Relaxed structures: Sc2GaAlN4

In Sc2GaAlN4, every Ga atom was replaced by B, Y or In. Each began in the structure of Sc2GaAlN4, and the atoms and the lattice relaxed within its symmetry.

Sc2GaAlN4 (P4/mmm), relaxed in r2SCAN+SOC (VASP):
{"group": "P4/mmm", "cell": {"a": 3.074, "c": 8.738}, "sites": [["Al", "1b", 0, 0, 0.5], ["Ga", "1a", 0, 0, 0], ["N", "1c", 0.5, 0.5, 0], ["N", "1d", 0.5, 0.5, 0.5], ["N", "2g", 0, 0, 0.259], ["Sc", "2h", 0.5, 0.5, 0.2534]]}

Sc2GaAlN4 (P4/mmm), relaxed in vdW-DF-cx (SIESTA):
{"group": "P4/mmm", "cell": {"a": 3.076, "c": 8.752}, "sites": [["Al", "1b", 0, 0, 0.5], ["Ga", "1a", 0, 0, 0], ["N", "1c", 0.5, 0.5, 0], ["N", "1d", 0.5, 0.5, 0.5], ["N", "2g", 0, 0, 0.2586], ["Sc", "2h", 0.5, 0.5, 0.2532]]}

Sc2BAlN4 (P4/mmm), unstable to distortion according to a learned potential, relaxed in PBEsol (VASP):
{"group": "P4/mmm", "cell": {"a": 3.022, "c": 8.372}, "sites": [["Al", "1b", 0, 0, 0.5], ["B", "1a", 0, 0, 0], ["N", "1c", 0.5, 0.5, 0], ["N", "1d", 0.5, 0.5, 0.5], ["N", "2g", 0, 0, 0.2231], ["Sc", "2h", 0.5, 0.5, 0.2344]]}

Sc2BAlN4 (P4/mmm), unstable to distortion according to a learned potential, relaxed in PBE (GPAW):
{"group": "P4/mmm", "cell": {"a": 3.051, "c": 8.415}, "sites": [["Al", "1b", 0, 0, 0.5], ["B", "1a", 0, 0, 0], ["N", "1c", 0.5, 0.5, 0], ["N", "1d", 0.5, 0.5, 0.5], ["N", "2g", 0, 0, 0.2214], ["Sc", "2h", 0.5, 0.5, 0.2332]]}

Sc2YAlN4 (P4/mmm), unstable to distortion according to a learned potential, relaxed in PBEsol (VASP):
{"group": "P4/mmm", "cell": {"a": 3.23, "c": 8.827}, "sites": [["Al", "1b", 0, 0, 0.5], ["N", "1c", 0.5, 0.5, 0], ["N", "1d", 0.5, 0.5, 0.5], ["N", "2g", 0, 0, 0.2733], ["Sc", "2h", 0.5, 0.5, 0.2669], ["Y", "1a", 0, 0, 0]]}

Sc2InAlN4 (P4/mmm), relaxed in PBEsol (VASP):
{"group": "P4/mmm", "cell": {"a": 3.144, "c": 8.895}, "sites": [["Al", "1b", 0, 0, 0.5], ["In", "1a", 0, 0, 0], ["N", "1c", 0.5, 0.5, 0], ["N", "1d", 0.5, 0.5, 0.5], ["N", "2g", 0, 0, 0.2721], ["Sc", "2h", 0.5, 0.5, 0.2637]]}

Sc2InAlN4 (P4/mmm), relaxed in PBE (GPAW):
{"group": "P4/mmm", "cell": {"a": 3.17, "c": 8.976}, "sites": [["Al", "1b", 0, 0, 0.5], ["In", "1a", 0, 0, 0], ["N", "1c", 0.5, 0.5, 0], ["N", "1d", 0.5, 0.5, 0.5], ["N", "2g", 0, 0, 0.2727], ["Sc", "2h", 0.5, 0.5, 0.2648]]}

Sc2InAlN4 (P4/mmm), relaxed in r2SCAN+SOC (VASP):
{"group": "P4/mmm", "cell": {"a": 3.161, "c": 8.917}, "sites": [["Al", "1b", 0, 0, 0.5], ["In", "1a", 0, 0, 0], ["N", "1c", 0.5, 0.5, 0], ["N", "1d", 0.5, 0.5, 0.5], ["N", "2g", 0, 0, 0.2729], ["Sc", "2h", 0.5, 0.5, 0.2643]]}

Sc2InAlN4 (P4/mmm), relaxed in vdW-DF-cx (SIESTA):
{"group": "P4/mmm", "cell": {"a": 3.16, "c": 8.933}, "sites": [["Al", "1b", 0, 0, 0.5], ["In", "1a", 0, 0, 0], ["N", "1c", 0.5, 0.5, 0], ["N", "1d", 0.5, 0.5, 0.5], ["N", "2g", 0, 0, 0.2715], ["Sc", "2h", 0.5, 0.5, 0.2634]]}

Sc2InAlN4 (P4/mmm), held on the lattice of Sc2GaAlN4, relaxed in PBEsol (VASP):
{"group": "P4/mmm", "cell": {"a": 3.06, "c": 8.717}, "sites": [["Al", "1b", 0, 0, 0.5], ["In", "1a", 0, 0, 0], ["N", "1c", 0.5, 0.5, 0], ["N", "1d", 0.5, 0.5, 0.5], ["N", "2g", 0, 0, 0.2705], ["Sc", "2h", 0.5, 0.5, 0.2615]]}

Sc2InAlN4 (P4/mmm), held on the lattice of Sc2GaAlN4, relaxed in PBE (GPAW):
{"group": "P4/mmm", "cell": {"a": 3.089, "c": 8.783}, "sites": [["Al", "1b", 0, 0, 0.5], ["In", "1a", 0, 0, 0], ["N", "1c", 0.5, 0.5, 0], ["N", "1d", 0.5, 0.5, 0.5], ["N", "2g", 0, 0, 0.2707], ["Sc", "2h", 0.5, 0.5, 0.2621]]}
